Relaxed structures: KNbO3

In KNbO3, every K atom was replaced by Li or Rb. Each began in the structure of KNbO3, and the atoms and the lattice relaxed within its symmetry.

LiNbO3 (P4mm), relaxed in PBE (VASP):
{"group": "P4mm", "cell": {"a": 3.921, "c": 4.184}, "sites": [["Li", "1b", 0.5, 0.5, 0.7301], ["Nb", "1a", 0, 0, 0.9897], ["O", "1a", 0, 0, 0.4158], ["O", "2c", 0, 0.5, 0.8996]]}

RbNbO3 (P4mm), held on the lattice of KNbO3, relaxed in PBE (VASP):
{"group": "P4mm", "cell": {"a": 3.994, "c": 4.207}, "sites": [["Nb", "1a", 0, 0, 0.0234], ["O", "1a", 0, 0, 0.4597], ["O", "2c", 0, 0.5, 0.9762], ["Rb", "1b", 0.5, 0.5, 0.4994]]}
